Relaxed structures from a DFT study of interstitial Ag in HfO2 (Pca21)

They can include metastable forms and reference structures, such as a clean host or a free molecule. Learned potentials proposed many of the starting structures, and made any amorphous part.

A periodic cell (AgHf64O128, charge +1), relaxed in r2SCAN:
193
Lattice="0 10.0601 10.1175 0 10.0601 -10.1175 -10.4923 10.0601 0" pbc="T T T"
O -6.439 15.27 -8.854
O -1.196 10.244 -8.835
O -3.824 14.902 -8.845
O -9.036 19.908 -8.755
O -1.919 12.921 -8.301
O -7.14 17.884 -8.293
Hf -0.173 8.868 -7.561
Hf -2.797 11.241 -7.565
Hf -5.409 13.916 -7.582
Hf -8.042 16.236 -7.572
O -1.448 10.24 -6.296
O -4.03 14.91 -6.318
O -6.657 15.277 -6.317
O -9.373 19.972 -6.221
O -0.713 7.874 -5.77
O -3.332 12.24 -5.767
O -5.944 12.92 -5.78
O -0.718 12.922 -5.783
O -8.583 17.277 -5.778
O -3.338 17.281 -5.79
O -5.96 17.943 -5.744
O -8.642 22.325 -5.585
Hf -5.075 11.236 -5.057
Hf -2.453 13.926 -5.052
Hf -10.324 16.253 -5.051
Hf -2.464 8.865 -5.048
Hf -7.688 13.909 -5.049
Hf -5.069 16.255 -5.041
Hf -7.702 18.936 -5.021
Hf -10.412 21.323 -4.946
O -1.18 5.2 -3.78
O -3.838 9.871 -3.801
O -6.464 10.246 -3.826
O -1.234 10.225 -3.762
O -9.06 14.905 -3.786
O -3.829 14.9 -3.789
O -6.447 15.28 -3.793
O -1.21 15.281 -3.787
O -9.082 19.94 -3.756
O -3.822 19.934 -3.788
O -6.448 20.319 -3.807
O -9.07 24.968 -3.786
O -7.133 12.907 -3.266
O -1.894 12.897 -3.275
O -9.773 17.283 -3.264
O -1.899 7.876 -3.24
O -4.527 12.224 -3.228
O -4.529 17.269 -3.242
O -7.152 17.972 -3.243
O -1.904 17.954 -3.231
O -9.822 22.275 -3.155
O -7.166 22.997 -3.225
Hf -8.059 11.227 -2.603
Hf -8.049 16.307 -2.558
Hf -0.147 3.831 -2.507
Hf -2.78 6.201 -2.517
Hf -5.425 8.88 -2.544
Hf -0.15 8.893 -2.509
Hf -2.771 11.217 -2.548
Hf -5.404 13.906 -2.525
Hf -0.167 13.932 -2.5
Hf -2.792 16.268 -2.526
Hf -5.399 18.963 -2.523
Hf -8.033 21.307 -2.512
O -1.406 5.216 -1.255
O -3.984 9.834 -1.276
O -6.653 10.215 -1.332
O -1.389 10.264 -1.254
O -4.027 14.911 -1.264
O -9.29 14.999 -1.276
O -6.643 15.344 -1.298
O -1.406 15.295 -1.259
O -4.021 19.932 -1.262
O -6.642 20.317 -1.273
O -9.277 24.969 -1.258
O -9.264 19.934 -1.245
O -8.73 12.488 -0.961
O -5.953 7.833 -0.772
O -3.267 12.248 -0.752
O -0.738 2.851 -0.71
O -3.305 7.19 -0.707
O -0.68 7.902 -0.723
O -0.687 12.948 -0.693
O -5.923 12.962 -0.679
O -8.557 17.279 -0.712
O -3.306 17.266 -0.713
O -5.925 17.966 -0.711
O -0.686 17.963 -0.702
O -8.55 22.291 -0.697
O -3.325 22.296 -0.717
O -5.937 22.978 -0.711
O -8.576 27.314 -0.724
Hf -7.731 14.152 -0.067
Hf -2.458 3.861 0.006
Hf -5.059 6.186 -0.004
Hf -7.648 8.783 0.048
Hf -2.409 8.875 0.008
Hf -10.382 11.234 0.019
Hf -4.866 11.213 -0.002
Hf -2.431 13.946 0.011
Hf -10.335 16.3 0.018
Hf -5.043 16.292 0.007
Hf -2.444 18.946 0.018
Hf -7.68 18.958 0.006
Hf -10.303 21.304 0.01
Hf -5.058 21.298 0.008
Hf -7.683 23.977 0.009
Hf -10.317 26.325 0.014
Ag -7.463 11.558 0.43
O -6.182 9.995 1.143
O -6.457 15.286 1.243
O -1.208 5.226 1.271
O -3.681 9.923 1.268
O -1.139 10.243 1.281
O -9.083 14.934 1.255
O -3.826 14.912 1.268
O -1.205 15.284 1.268
O -9.044 19.939 1.271
O -3.812 19.938 1.271
O -6.433 20.31 1.259
O -9.074 24.959 1.267
O -4.506 7.208 1.788
O -1.883 7.872 1.807
O -9.814 12.248 1.823
O -4.533 12.234 1.811
O -1.911 12.927 1.801
O -9.771 17.271 1.818
O -4.524 17.267 1.809
O -7.152 17.949 1.82
O -1.907 17.946 1.819
O -9.775 22.299 1.822
O -4.534 22.294 1.818
O -7.152 22.982 1.816
O -9.781 27.318 1.818
O -7.23 13 2.09
Hf -0.192 3.881 2.542
Hf -2.783 6.204 2.533
Hf -0.148 8.888 2.541
Hf -0.165 13.913 2.535
Hf -2.787 16.258 2.542
Hf -5.409 18.953 2.531
Hf -8.028 21.299 2.532
Hf -5.363 8.828 2.586
Hf -2.743 11.254 2.565
Hf -5.408 13.918 2.55
Hf -8.033 16.283 2.552
Hf -8.202 11.299 2.854
O -1.409 5.225 3.801
O -4.033 9.886 3.8
O -6.695 10.234 3.763
O -1.408 10.233 3.806
O -9.273 14.901 3.796
O -4.029 14.896 3.802
O -6.627 15.315 3.797
O -1.408 15.277 3.803
O -9.27 19.927 3.797
O -4.048 19.938 3.796
O -6.652 20.309 3.779
O -9.284 24.957 3.804
O -0.718 12.899 4.312
O -8.571 17.256 4.346
O -3.328 17.26 4.333
O -5.941 17.953 4.34
O -8.565 22.287 4.339
O -0.7 7.883 4.355
O -3.322 12.239 4.359
O -5.943 12.928 4.396
Hf -7.682 18.944 5.046
Hf -10.324 21.289 5.041
Hf -2.437 8.88 5.08
Hf -5.058 11.243 5.079
Hf -2.437 13.921 5.077
Hf -7.661 13.977 5.085
Hf -10.317 16.268 5.078
Hf -5.055 16.272 5.068
O -1.198 10.248 6.336
O -3.819 14.902 6.329
O -6.447 15.282 6.324
O -9.08 19.912 6.321
O -7.155 17.938 6.846
O -9.788 22.299 6.789
O -4.529 12.227 6.882
O -1.899 12.919 6.88
O -9.783 17.265 6.886
O -4.521 17.263 6.865
Hf -0.157 8.892 7.609
Hf -2.785 11.241 7.597
Hf -5.411 13.908 7.6
Hf -8.031 16.266 7.597
O -6.655 15.267 8.849
O -1.412 10.257 8.873
O -4.031 14.897 8.856
O -9.281 20.004 8.885

A periodic cell (AgHf64O128, charge +3), relaxed in r2SCAN:
193
Lattice="0 10.0601 10.1175 0 10.0601 -10.1175 -10.4923 10.0601 0" pbc="T T T"
O -1.21 10.22 -8.81
O -3.829 14.91 -8.847
O -6.449 15.28 -8.842
O -9.015 19.934 -8.775
O -1.924 12.901 -8.317
O -7.133 17.904 -8.274
Hf -5.422 13.906 -7.57
Hf -8.048 16.215 -7.557
Hf -0.196 8.844 -7.546
Hf -2.816 11.237 -7.548
O -1.465 10.23 -6.284
O -4.04 14.903 -6.315
O -6.664 15.271 -6.305
O -9.391 19.961 -6.232
O -0.732 7.858 -5.778
O -3.354 12.227 -5.754
O -5.958 12.911 -5.76
O -0.743 12.91 -5.787
O -8.596 17.274 -5.784
O -3.351 17.276 -5.785
O -5.959 17.937 -5.75
O -8.669 22.327 -5.629
Hf -2.481 8.859 -5.04
Hf -5.085 11.228 -5.036
Hf -7.695 13.902 -5.036
Hf -2.465 13.914 -5.047
Hf -10.329 16.249 -5.047
Hf -5.077 16.243 -5.035
Hf -7.72 18.925 -5.011
Hf -10.434 21.314 -4.947
O -1.211 5.216 -3.783
O -3.856 9.847 -3.787
O -6.48 10.239 -3.753
O -1.246 10.213 -3.755
O -9.088 14.898 -3.788
O -3.846 14.888 -3.785
O -6.464 15.268 -3.786
O -1.23 15.268 -3.781
O -9.095 19.932 -3.76
O -3.841 19.932 -3.783
O -6.463 20.308 -3.81
O -9.095 24.949 -3.786
O -1.894 12.88 -3.279
O -9.78 17.269 -3.255
O -1.915 7.872 -3.234
O -4.53 12.216 -3.218
O -7.155 12.907 -3.228
O -4.539 17.259 -3.238
O -1.921 17.948 -3.225
O -7.159 17.956 -3.243
O -9.819 22.269 -3.168
O -7.163 22.978 -3.25
Hf -8.112 11.213 -2.667
Hf -2.768 11.199 -2.562
Hf -8.051 16.289 -2.552
Hf -0.185 3.865 -2.527
Hf -2.787 6.199 -2.51
Hf -5.415 8.836 -2.515
Hf -0.16 8.879 -2.497
Hf -5.395 13.907 -2.523
Hf -0.173 13.913 -2.497
Hf -2.804 16.256 -2.527
Hf -5.409 18.958 -2.516
Hf -8.042 21.294 -2.504
O -1.404 5.212 -1.256
O -4.032 9.873 -1.26
O -6.855 10.22 -1.27
O -9.267 14.928 -1.266
O -4.01 14.905 -1.256
O -1.395 15.305 -1.257
O -6.615 15.36 -1.284
O -4.046 19.936 -1.253
O -6.656 20.31 -1.267
O -9.273 24.953 -1.261
O -1.407 10.248 -1.242
O -9.276 19.923 -1.24
O -3.192 12.282 -0.77
O -8.625 12.422 -0.778
O -8.605 27.283 -0.752
O -0.693 2.848 -0.721
O -3.334 7.21 -0.721
O -5.978 7.868 -0.727
O -0.688 7.88 -0.711
O -5.873 12.967 -0.673
O -0.665 12.956 -0.678
O -8.56 17.252 -0.707
O -3.317 17.26 -0.713
O -5.931 17.966 -0.699
O -0.699 17.959 -0.687
O -8.551 22.283 -0.696
O -3.332 22.304 -0.719
O -5.945 22.981 -0.709
Hf -2.459 3.855 0.015
Hf -5.061 6.181 0.008
Hf -2.407 8.859 0.028
Hf -10.444 11.212 0.05
Hf -4.716 11.32 0.037
Hf -2.399 13.982 0.024
Hf -7.688 14.185 -0.034
Hf -10.325 16.279 0.026
Hf -5.032 16.3 0.009
Hf -2.47 18.939 0.026
Hf -7.689 18.952 0.013
Hf -10.299 21.301 0.024
Hf -5.073 21.295 0.019
Hf -7.692 23.969 0.015
Hf -10.338 26.304 0.005
Hf -7.73 8.666 0.095
Ag -7.348 11.404 0.279
O -6.16 10.115 1.138
O -1.205 5.212 1.274
O -3.659 9.952 1.286
O -1.132 10.24 1.299
O -9.062 14.928 1.277
O -3.815 14.915 1.282
O -6.446 15.253 1.275
O -1.198 15.291 1.284
O -9.042 19.934 1.282
O -3.824 19.937 1.283
O -6.443 20.308 1.278
O -9.083 24.962 1.27
O -4.514 7.227 1.792
O -1.89 7.867 1.813
O -9.833 12.229 1.848
O -4.476 12.277 1.83
O -7.253 12.819 1.751
O -1.896 12.924 1.807
O -9.78 17.264 1.821
O -4.531 17.266 1.82
O -7.157 17.938 1.824
O -1.915 17.935 1.831
O -9.769 22.292 1.841
O -4.542 22.295 1.824
O -7.163 22.984 1.83
O -9.746 27.35 1.777
Hf -2.79 6.203 2.544
Hf -0.164 13.903 2.543
Hf -5.418 18.95 2.539
Hf -0.203 3.869 2.553
Hf -5.375 8.83 2.62
Hf -0.148 8.88 2.55
Hf -2.71 11.26 2.607
Hf -5.373 13.942 2.555
Hf -8.052 16.296 2.575
Hf -2.788 16.265 2.556
Hf -8.031 21.293 2.551
Hf -8.237 11.265 2.841
O -1.423 5.215 3.805
O -4.049 9.891 3.809
O -6.724 10.202 3.751
O -1.409 10.226 3.836
O -9.289 14.891 3.807
O -4.049 14.883 3.804
O -6.651 15.267 3.79
O -1.418 15.263 3.81
O -9.28 19.924 3.803
O -4.063 19.926 3.811
O -6.662 20.299 3.82
O -9.284 24.954 3.804
O -6.03 12.86 4.255
O -0.731 12.889 4.327
O -5.964 17.932 4.345
O -0.714 7.875 4.361
O -3.346 12.245 4.373
O -8.587 17.248 4.362
O -3.346 17.242 4.351
O -8.578 22.27 4.388
Hf -2.452 8.866 5.1
Hf -5.079 11.238 5.078
Hf -2.45 13.916 5.09
Hf -7.688 13.963 5.099
Hf -10.345 16.259 5.087
Hf -5.08 16.262 5.068
Hf -7.693 18.925 5.062
Hf -10.345 21.275 5.054
O -3.837 14.913 6.331
O -6.464 15.27 6.32
O -9.11 19.893 6.309
O -1.216 10.252 6.36
O -4.546 12.239 6.861
O -1.917 12.925 6.886
O -9.796 17.255 6.892
O -4.545 17.265 6.871
O -7.161 17.932 6.873
O -9.803 22.299 6.857
Hf -0.187 8.88 7.628
Hf -2.806 11.234 7.602
Hf -5.419 13.909 7.615
Hf -8.047 16.236 7.575
O -1.463 10.25 8.898
O -4.032 14.901 8.861
O -6.659 15.279 8.855
O -9.365 20.042 8.874

A periodic cell (AgHf64O128, charge -1), relaxed in r2SCAN:
193
Lattice="0 10.0601 10.1175 0 10.0601 -10.1175 -10.4923 10.0601 0" pbc="T T T"
O -3.83 14.895 -8.855
O -6.442 15.273 -8.864
O -1.201 10.256 -8.833
O -9.058 19.916 -8.775
O -1.932 12.939 -8.283
O -7.165 17.894 -8.26
Hf -0.173 8.884 -7.565
Hf -2.794 11.235 -7.577
Hf -5.411 13.914 -7.596
Hf -8.049 16.246 -7.579
O -1.461 10.238 -6.287
O -4.045 14.913 -6.335
O -6.659 15.28 -6.343
O -9.39 19.967 -6.205
O -0.722 7.876 -5.768
O -3.322 12.24 -5.787
O -5.94 12.923 -5.79
O -0.683 12.928 -5.76
O -8.588 17.278 -5.763
O -3.346 17.285 -5.801
O -5.977 17.953 -5.731
O -8.62 22.182 -5.247
Hf -2.478 8.853 -5.05
Hf -5.073 11.23 -5.072
Hf -7.697 13.915 -5.08
Hf -2.451 13.916 -5.059
Hf -10.335 16.252 -5.061
Hf -5.074 16.266 -5.061
Hf -7.714 18.962 -5.041
Hf -10.449 21.307 -4.89
O -1.194 5.19 -3.793
O -3.847 9.866 -3.8
O -6.456 10.259 -3.82
O -9.072 14.901 -3.817
O -3.822 14.921 -3.823
O -6.467 15.299 -3.836
O -1.222 15.278 -3.789
O -3.819 19.915 -3.775
O -6.46 20.314 -3.806
O -9.085 24.946 -3.789
O -1.271 10.199 -3.734
O -9.119 19.885 -3.732
O -4.505 12.24 -3.288
O -7.147 12.923 -3.311
O -1.901 12.89 -3.279
O -9.798 17.26 -3.255
O -1.908 7.857 -3.246
O -4.538 17.268 -3.249
O -7.165 17.982 -3.244
O -1.901 17.953 -3.239
O -7.182 23.01 -3.128
O -9.896 22.209 -3.026
Hf -8.047 11.241 -2.584
Hf -5.393 13.916 -2.588
Hf -8.056 16.311 -2.596
Hf -0.165 3.814 -2.522
Hf -2.796 6.196 -2.516
Hf -5.444 8.886 -2.523
Hf -0.163 8.875 -2.497
Hf -2.801 11.216 -2.531
Hf -0.169 13.932 -2.495
Hf -2.793 16.27 -2.534
Hf -5.409 18.955 -2.511
Hf -8.055 21.298 -2.522
O -1.416 5.209 -1.259
O -4.022 9.861 -1.262
O -6.713 10.236 -1.311
O -4.01 14.914 -1.302
O -9.313 14.995 -1.33
O -1.395 15.3 -1.271
O -6.608 15.386 -1.348
O -4.018 19.919 -1.255
O -6.652 20.31 -1.274
O -9.267 24.961 -1.261
O -1.403 10.26 -1.242
O -9.27 19.909 -1.228
O -8.716 12.425 -0.986
O -5.889 12.964 -0.865
O -5.975 7.812 -0.801
O -0.719 2.852 -0.692
O -3.311 7.195 -0.706
O -0.689 7.891 -0.711
O -3.264 12.261 -0.741
O -0.678 12.961 -0.667
O -8.557 17.26 -0.726
O -3.318 17.26 -0.716
O -5.923 17.963 -0.701
O -0.693 17.953 -0.706
O -8.533 22.265 -0.667
O -3.304 22.273 -0.685
O -5.914 22.986 -0.677
O -8.565 27.314 -0.708
Hf -7.741 14.135 -0.194
Hf -2.456 3.85 0.005
Hf -5.072 6.189 -0.023
Hf -2.422 8.884 0.018
Hf -10.313 11.23 0.038
Hf -2.432 13.959 0.003
Hf -10.333 16.283 0.002
Hf -5.048 16.25 0.002
Hf -7.678 18.939 0.009
Hf -2.442 18.938 0.021
Hf -10.299 21.304 0.001
Hf -5.06 21.286 0.008
Hf -7.677 23.966 0.001
Hf -10.299 26.332 0.009
Hf -7.665 8.852 0.061
Hf -4.896 11.264 0.059
Ag -7.295 11.803 0.703
O -6.096 9.849 1.052
O -9.095 14.885 1.212
O -3.816 14.933 1.22
O -6.496 15.162 1.23
O -1.221 5.24 1.263
O -3.639 9.96 1.282
O -1.111 10.234 1.285
O -1.198 15.289 1.261
O -9.034 19.923 1.279
O -3.815 19.927 1.27
O -6.433 20.29 1.26
O -9.071 24.956 1.258
O -4.514 7.206 1.778
O -1.889 7.876 1.815
O -1.905 12.934 1.802
O -9.766 17.249 1.798
O -4.542 17.252 1.804
O -7.149 17.901 1.819
O -1.918 17.948 1.82
O -9.776 22.292 1.82
O -4.54 22.282 1.821
O -7.153 22.982 1.818
O -9.798 27.315 1.825
O -9.844 12.243 1.888
O -4.5 12.242 1.907
Hf -0.199 3.908 2.539
Hf -2.794 6.202 2.522
Hf -0.132 8.87 2.534
Hf -0.162 13.915 2.519
Hf -2.803 16.235 2.518
Hf -5.415 18.935 2.536
Hf -8.027 21.295 2.523
Hf -5.363 8.83 2.587
Hf -2.714 11.263 2.587
Hf -5.555 13.845 2.64
Hf -8.039 16.215 2.551
Hf -8.261 11.412 2.971
O -7.511 13.328 3.05
O -6.684 10.276 3.746
O -1.441 5.217 3.796
O -4.013 9.869 3.809
O -1.383 10.22 3.81
O -4.025 14.865 3.762
O -9.339 14.969 3.799
O -1.412 15.276 3.792
O -6.568 15.457 3.833
O -9.267 19.928 3.791
O -4.043 19.934 3.788
O -6.656 20.319 3.775
O -9.293 24.962 3.788
O -0.707 7.877 4.347
O -0.712 12.902 4.304
O -3.332 17.243 4.321
O -8.579 17.278 4.338
O -8.571 22.29 4.319
O -3.261 12.185 4.42
O -5.912 18.005 4.375
O -5.764 13.01 4.649
Hf -7.681 18.942 5.048
Hf -10.318 21.287 5.034
Hf -2.435 8.881 5.071
Hf -5.025 11.222 5.119
Hf -7.645 13.931 5.061
Hf -2.45 13.92 5.063
Hf -10.322 16.277 5.096
Hf -5.06 16.268 5.06
O -1.201 10.249 6.335
O -3.825 14.901 6.317
O -6.458 15.286 6.336
O -9.082 19.918 6.323
O -7.167 17.942 6.842
O -9.805 22.302 6.769
O -1.918 12.918 6.897
O -9.781 17.26 6.899
O -4.526 17.269 6.879
O -4.526 12.178 6.967
Hf -0.153 8.9 7.611
Hf -2.773 11.225 7.617
Hf -5.424 13.894 7.584
Hf -8.021 16.256 7.594
O -4.033 14.889 8.846
O -6.651 15.256 8.85
O -1.395 10.249 8.882
O -9.286 19.979 8.885

A periodic cell (AgHf64O128, charge -3, atomic moments summing to 1.5 μB), relaxed in r2SCAN:
193
Lattice="0 10.0601 10.1175 0 10.0601 -10.1175 -10.4923 10.0601 0" pbc="T T T"
O -1.237 10.266 -8.863
O -3.836 14.905 -8.866
O -6.442 15.283 -8.874
O -9.196 19.765 -8.705
O -1.961 12.966 -8.248
O -7.182 17.91 -8.249
Hf -0.213 8.857 -7.559
Hf -2.78 11.221 -7.599
Hf -5.404 13.917 -7.621
Hf -8.05 16.253 -7.574
O -6.647 15.261 -6.359
O -1.442 10.211 -6.317
O -4.036 14.904 -6.347
O -9.327 19.785 -6.151
O -3.295 12.221 -5.782
O -5.921 12.911 -5.827
O -3.334 17.277 -5.805
O -0.735 7.828 -5.746
O -0.659 12.973 -5.709
O -8.549 17.198 -5.718
O -5.965 17.931 -5.742
Hf -2.463 8.849 -5.051
Hf -5.063 11.228 -5.087
Hf -7.689 13.905 -5.101
Hf -2.437 13.908 -5.06
Hf -5.066 16.256 -5.073
Hf -7.704 18.947 -5.051
O -8.461 22.069 -5.091
Hf -10.325 16.22 -5.045
Hf -10.365 21.299 -4.942
O -6.441 10.239 -3.85
O -6.453 15.292 -3.851
O -1.161 5.157 -3.777
O -3.841 9.86 -3.809
O -1.266 10.204 -3.773
O -9.033 14.875 -3.801
O -3.812 14.922 -3.831
O -1.213 15.287 -3.791
O -3.817 19.911 -3.787
O -6.45 20.307 -3.802
O -9.076 24.948 -3.787
O -9.111 19.858 -3.707
O -7.102 12.888 -3.381
O -4.495 12.238 -3.305
O -9.8 17.255 -3.254
O -4.532 17.267 -3.259
O -1.898 17.949 -3.256
O -1.908 7.855 -3.24
O -1.915 12.919 -3.247
O -7.15 17.978 -3.229
O -7.166 23.045 -3.071
O -9.895 22.222 -3.014
Hf -8.037 11.245 -2.619
Hf -5.388 13.917 -2.609
Hf -8.059 16.315 -2.597
Hf -8.061 21.312 -2.563
Hf -2.773 6.177 -2.519
Hf -5.437 8.883 -2.529
Hf -0.158 8.889 -2.519
Hf -2.79 11.216 -2.55
Hf -0.165 13.937 -2.501
Hf -2.785 16.273 -2.54
Hf -5.406 18.953 -2.517
Hf -0.083 3.729 -2.448
O -6.605 15.392 -1.361
O -4.014 9.866 -1.275
O -6.671 10.28 -1.348
O -1.399 10.269 -1.264
O -4.009 14.914 -1.316
O -9.327 15.066 -1.32
O -1.393 15.306 -1.273
O -4.02 19.923 -1.263
O -6.651 20.324 -1.288
O -9.263 24.971 -1.259
O -1.419 5.204 -1.244
O -8.779 12.595 -1.211
O -9.269 19.923 -1.237
O -5.9 12.976 -0.894
O -5.985 7.843 -0.799
O -0.723 2.842 -0.656
O -3.312 7.206 -0.715
O -0.69 7.906 -0.716
O -3.276 12.261 -0.745
O -0.675 12.968 -0.667
O -8.554 17.287 -0.723
O -3.322 17.264 -0.73
O -5.916 17.971 -0.695
O -0.69 17.951 -0.711
O -8.525 22.27 -0.668
O -3.299 22.269 -0.692
O -5.894 23.005 -0.665
O -8.573 27.341 -0.701
Hf -7.739 14.137 -0.2
Hf -2.451 3.846 0.011
Hf -5.08 6.217 -0.031
Hf -2.43 8.902 0.002
Hf -4.941 11.286 0.027
Hf -2.435 13.959 -0.014
Hf -5.045 16.248 -0.005
Hf -10.342 16.3 0.006
Hf -7.678 18.955 -0.009
Hf -2.433 18.953 0.001
Hf -10.293 21.31 -0.018
Hf -5.061 21.291 -0.007
Hf -7.671 23.975 -0.013
Hf -10.288 26.343 0.018
Hf -7.693 8.943 0.077
Hf -10.207 11.239 0.083
Ag -7.392 11.783 0.715
O -6.098 9.877 1.05
O -9.09 14.893 1.215
O -3.819 14.925 1.204
O -6.503 15.188 1.228
O -6.434 20.297 1.246
O -1.221 5.245 1.271
O -3.648 9.962 1.267
O -1.116 10.237 1.259
O -1.207 15.275 1.255
O -9.039 19.924 1.26
O -3.833 19.913 1.257
O -9.064 24.936 1.256
O -4.519 7.212 1.777
O -1.892 7.878 1.801
O -9.899 12.274 1.848
O -1.92 12.927 1.785
O -4.548 17.24 1.802
O -9.767 17.252 1.806
O -7.156 17.917 1.819
O -1.931 17.925 1.799
O -9.779 22.283 1.811
O -4.535 22.273 1.809
O -7.149 22.982 1.801
O -4.538 12.222 1.914
O -9.829 27.242 1.873
Hf -2.795 6.201 2.512
Hf -0.14 8.874 2.513
Hf -0.165 13.911 2.504
Hf -8.036 16.22 2.544
Hf -2.812 16.213 2.518
Hf -5.412 18.931 2.519
Hf -8.019 21.292 2.5
Hf -0.197 3.909 2.556
Hf -5.38 8.846 2.582
Hf -2.732 11.265 2.572
Hf -5.611 13.817 2.631
Hf -8.397 11.357 3.001
O -7.546 13.252 3.069
O -4.031 14.855 3.75
O -1.439 5.236 3.801
O -4.008 9.858 3.801
O -1.389 10.21 3.776
O -6.669 10.254 3.751
O -9.326 14.967 3.805
O -1.412 15.254 3.791
O -6.583 15.428 3.826
O -9.255 19.91 3.762
O -4.036 19.929 3.776
O -6.649 20.31 3.754
O -9.293 24.924 3.79
O -0.697 7.88 4.335
O -0.719 12.876 4.268
O -3.334 17.239 4.314
O -8.571 17.273 4.338
O -8.555 22.275 4.286
O -3.26 12.176 4.418
O -5.909 17.986 4.355
O -5.757 13.014 4.662
Hf -5.055 16.25 5.047
Hf -7.668 18.937 5.032
Hf -10.313 21.268 4.987
Hf -2.432 8.88 5.057
Hf -5.04 11.21 5.099
Hf -7.639 13.898 5.082
Hf -2.427 13.904 5.075
Hf -10.315 16.279 5.091
O -1.193 10.24 6.297
O -3.807 14.894 6.311
O -6.447 15.284 6.329
O -9.073 19.906 6.296
O -9.8 22.278 6.678
O -7.162 17.939 6.832
O -1.889 12.902 6.907
O -9.779 17.261 6.894
O -4.522 17.257 6.872
O -4.526 12.178 6.959
Hf -0.15 8.911 7.602
Hf -2.766 11.22 7.603
Hf -5.406 13.901 7.584
Hf -8.023 16.272 7.605
O -1.403 10.218 8.831
O -4.03 14.902 8.845
O -6.642 15.276 8.846
O -9.259 19.978 8.849
